Relaxed structures: HfZrS3Te

In HfZrS3Te, one Hf atom in 4 (4-fold site) was replaced by Sc, Nb or Sb. All runs used one cell of 24 atoms, in which the atoms and the lattice relaxed.

HfZrS3Te (P2/m), relaxed in r2SCAN+D3(BJ):
{"group": "P2/m", "cell": {"a": 6.444, "b": 3.714, "c": 12.579, "beta": 90.35}, "sites": [["Hf", "1c", 0, 0, 0.5], ["Hf", "1h", 0.5, 0.5, 0.5], ["S", "2m", 0.3315, 0, 0.8867], ["S", "2n", 0.1677, 0.5, 0.1131], ["S", "2n", 0.1699, 0.5, 0.6085], ["Te", "2m", 0.3327, 0, 0.3501], ["Zr", "1a", 0, 0, 0], ["Zr", "1e", 0.5, 0.5, 0]]}

HfZrS3Te (P2/m), relaxed in r2SCAN+D3(BJ)-ATM:
{"group": "P2/m", "cell": {"a": 6.452, "b": 3.72, "c": 12.666, "beta": 90.37}, "sites": [["Hf", "1c", 0, 0, 0.5], ["Hf", "1h", 0.5, 0.5, 0.5], ["S", "2m", 0.3315, 0, 0.8876], ["S", "2n", 0.1678, 0.5, 0.1121], ["S", "2n", 0.17, 0.5, 0.6075], ["Te", "2m", 0.3326, 0, 0.3512], ["Zr", "1a", 0, 0, 0], ["Zr", "1e", 0.5, 0.5, 0]]}

HfZrS3Te (P2/m), relaxed in HSE06+D3(BJ):
{"group": "P2/m", "cell": {"a": 6.358, "b": 3.635, "c": 12.113, "beta": 90.09}, "sites": [["Hf", "1c", 0, 0, 0.5], ["Hf", "1h", 0.5, 0.5, 0.5], ["S", "2m", 0.3316, 0, 0.8813], ["S", "2n", 0.1671, 0.5, 0.1187], ["S", "2n", 0.1694, 0.5, 0.6153], ["Te", "2m", 0.333, 0, 0.3434], ["Zr", "1a", 0, 0, 0], ["Zr", "1e", 0.5, 0.5, 0]]}

Sc substituting for Hf (4-fold site) in HfZrS3Te (P2/m), 1 in 4, relaxed in r2SCAN+D3(BJ):
{"group": "C2/m", "cell": {"a": 12.889, "b": 7.396, "c": 14.15, "beta": 116.69}, "sites": [["Hf", "2c", 0, 0, 0.5], ["Hf", "4f", 0.25, 0.25, 0.5], ["S", "4i", 0.0281, 0.5, 0.8872], ["S", "4i", 0.0281, 0, 0.8873], ["S", "8j", 0.0327, 0.246, 0.3921], ["S", "8j", 0.2222, 0.25, 0.1126], ["Sc", "2d", 0, 0.5, 0.5], ["Te", "4i", 0.2426, 0, 0.6512], ["Te", "4i", 0.2429, 0.5, 0.6506], ["Zr", "4g", 0, 0.25, 0], ["Zr", "4i", 0.2499, 0, 0.9999]]}

Sc substituting for Hf (4-fold site) in HfZrS3Te (P2/m), 1 in 4, relaxed in rVV10:
{"group": "C2/m", "cell": {"a": 13.002, "b": 7.463, "c": 14.173, "beta": 117.05}, "sites": [["Hf", "2d", 0, 0.5, 0.5], ["Hf", "4f", 0.25, 0.25, 0.5], ["S", "4i", 0.0269, 0.5, 0.8856], ["S", "4i", 0.027, 0, 0.8855], ["S", "8j", 0.0314, 0.2534, 0.3904], ["S", "8j", 0.2233, 0.2501, 0.1142], ["Sc", "2c", 0, 0, 0.5], ["Te", "4i", 0.2443, 0, 0.6534], ["Te", "4i", 0.2445, 0.5, 0.6542], ["Zr", "4g", 0, 0.25, 0], ["Zr", "4i", 0.2498, 0.5, 0.9997]]}

Sc substituting for Hf (4-fold site) in HfZrS3Te (P2/m), 1 in 4, relaxed in r2SCAN+D3(BJ)-ATM:
{"group": "C2/m", "cell": {"a": 12.906, "b": 7.404, "c": 14.239, "beta": 116.51}, "sites": [["Hf", "2c", 0, 0, 0.5], ["Hf", "4f", 0.25, 0.25, 0.5], ["S", "4i", 0.0286, 0.5, 0.8881], ["S", "4i", 0.0287, 0, 0.8883], ["S", "8j", 0.0333, 0.246, 0.3932], ["S", "8j", 0.2217, 0.25, 0.1117], ["Sc", "2d", 0, 0.5, 0.5], ["Te", "4i", 0.2421, 0, 0.6502], ["Te", "4i", 0.2424, 0.5, 0.6496], ["Zr", "4g", 0, 0.2499, 0], ["Zr", "4i", 0.2499, 0, 0]]}

Sc substituting for Hf (4-fold site) in HfZrS3Te (P2/m), 1 in 4, relaxed in HSE06+D3(BJ):
{"group": "C2/m", "cell": {"a": 12.727, "b": 7.287, "c": 13.667, "beta": 117.31}, "sites": [["Hf", "2d", 0, 0.5, 0.5], ["Hf", "4f", 0.25, 0.25, 0.5], ["S", "4i", 0.0257, 0, 0.882], ["S", "4i", 0.0257, 0.5, 0.8822], ["S", "8j", 0.0294, 0.2531, 0.3858], ["S", "8j", 0.2247, 0.25, 0.1174], ["Sc", "2c", 0, 0, 0.5], ["Te", "4i", 0.2447, 0, 0.6562], ["Te", "4i", 0.2451, 0.5, 0.6571], ["Zr", "4g", 0, 0.2501, 0], ["Zr", "4i", 0.2499, 0.5, 0.9999]]}

Nb substituting for Hf (4-fold site) in HfZrS3Te (P2/m), 1 in 4, spin-polarized, relaxed in r2SCAN+D3(BJ):
{"group": "C2/m", "cell": {"a": 12.749, "b": 7.357, "c": 14.12, "beta": 116.74}, "sites": [["Hf", "2d", 0, 0.5, 0.5], ["Hf", "4f", 0.25, 0.25, 0.5], ["Nb", "2c", 0, 0, 0.5], ["S", "4i", 0.0262, 0.5, 0.8854], ["S", "4i", 0.0268, 0, 0.8859], ["S", "8j", 0.0284, 0.2463, 0.3911], ["S", "8j", 0.2238, 0.2504, 0.1143], ["Te", "4i", 0.2386, 0, 0.6494], ["Te", "4i", 0.2424, 0.5, 0.651], ["Zr", "4g", 0, 0.2499, 0], ["Zr", "4i", 0.2497, 0.5, 0.9995]]}

Nb substituting for Hf (4-fold site) in HfZrS3Te (P2/m), 1 in 4, spin-polarized, relaxed in rVV10:
{"group": "C2/m", "cell": {"a": 12.872, "b": 7.403, "c": 14.153, "beta": 116.89}, "sites": [["Hf", "2c", 0, 0, 0.5], ["Hf", "4f", 0.25, 0.25, 0.5], ["Nb", "2d", 0, 0.5, 0.5], ["S", "4i", 0.1412, 0.5, 0.1162], ["S", "4i", 0.1413, 0, 0.1156], ["S", "8j", 0.1091, 0.2505, 0.884], ["S", "8j", 0.1379, 0.2538, 0.6107], ["Te", "4i", 0.0881, 0.5, 0.3473], ["Te", "4i", 0.0904, 0, 0.3458], ["Zr", "4g", 0, 0.2499, 0], ["Zr", "4i", 0.2497, 0, 0.9994]]}

Nb substituting for Hf (4-fold site) in HfZrS3Te (P2/m), 1 in 4, spin-polarized, relaxed in r2SCAN+D3(BJ)-ATM:
{"group": "C2/m", "cell": {"a": 12.767, "b": 7.367, "c": 14.208, "beta": 116.57}, "sites": [["Hf", "2d", 0, 0.5, 0.5], ["Hf", "4f", 0.25, 0.25, 0.5], ["Nb", "2c", 0, 0, 0.5], ["S", "4i", 0.0268, 0.5, 0.8864], ["S", "4i", 0.0273, 0, 0.8869], ["S", "8j", 0.029, 0.2463, 0.3922], ["S", "8j", 0.2232, 0.2504, 0.1133], ["Te", "4i", 0.2381, 0, 0.6484], ["Te", "4i", 0.2418, 0.5, 0.65], ["Zr", "4g", 0, 0.25, 0], ["Zr", "4i", 0.2498, 0.5, 0.9995]]}

Sb substituting for Hf (4-fold site) in HfZrS3Te (P2/m), 1 in 4, spin-polarized, relaxed in r2SCAN+D3(BJ):
{"group": "C2/m", "cell": {"a": 13.049, "b": 7.467, "c": 14.172, "beta": 117.33}, "sites": [["Hf", "2c", 0, 0, 0.5], ["Hf", "4f", 0.25, 0.25, 0.5], ["S", "4i", 0.1393, 0.5, 0.112], ["S", "4i", 0.1396, 0, 0.1116], ["S", "8j", 0.111, 0.2502, 0.8886], ["S", "8j", 0.143, 0.2395, 0.609], ["Sb", "2d", 0, 0.5, 0.5], ["Te", "4i", 0.0928, 0, 0.3497], ["Te", "4i", 0.0962, 0.5, 0.349], ["Zr", "4g", 0, 0.2498, 0], ["Zr", "4i", 0.2497, 0, 0.9996]]}

Sb substituting for Hf (4-fold site) in HfZrS3Te (P2/m), 1 in 4, spin-polarized, relaxed in rVV10:
{"group": "C2/m", "cell": {"a": 13.175, "b": 7.551, "c": 14.147, "beta": 117.44}, "sites": [["Hf", "2c", 0, 0, 0.5], ["Hf", "4f", 0.25, 0.25, 0.5], ["S", "4i", 0.1396, 0.5, 0.1136], ["S", "4i", 0.14, 0, 0.1132], ["S", "8j", 0.1107, 0.2502, 0.887], ["S", "8j", 0.1447, 0.2372, 0.6117], ["Sb", "2d", 0, 0.5, 0.5], ["Te", "4i", 0.092, 0, 0.3467], ["Te", "4i", 0.096, 0.5, 0.3452], ["Zr", "4g", 0, 0.2497, 0], ["Zr", "4i", 0.2497, 0, 0.9996]]}

Sb substituting for Hf (4-fold site) in HfZrS3Te (P2/m), 1 in 4, spin-polarized, relaxed in r2SCAN+D3(BJ)-ATM:
{"group": "C2/m", "cell": {"a": 13.064, "b": 7.477, "c": 14.263, "beta": 117.21}, "sites": [["Hf", "2d", 0, 0.5, 0.5], ["Hf", "4f", 0.25, 0.25, 0.5], ["S", "4i", 0.1389, 0, 0.1111], ["S", "4i", 0.1392, 0.5, 0.1106], ["S", "8j", 0.1113, 0.2498, 0.8895], ["S", "8j", 0.1426, 0.2606, 0.608], ["Sb", "2c", 0, 0, 0.5], ["Te", "4i", 0.0933, 0.5, 0.3506], ["Te", "4i", 0.0966, 0, 0.35], ["Zr", "4g", 0, 0.2502, 0], ["Zr", "4i", 0.2498, 0.5, 0.9997]]}
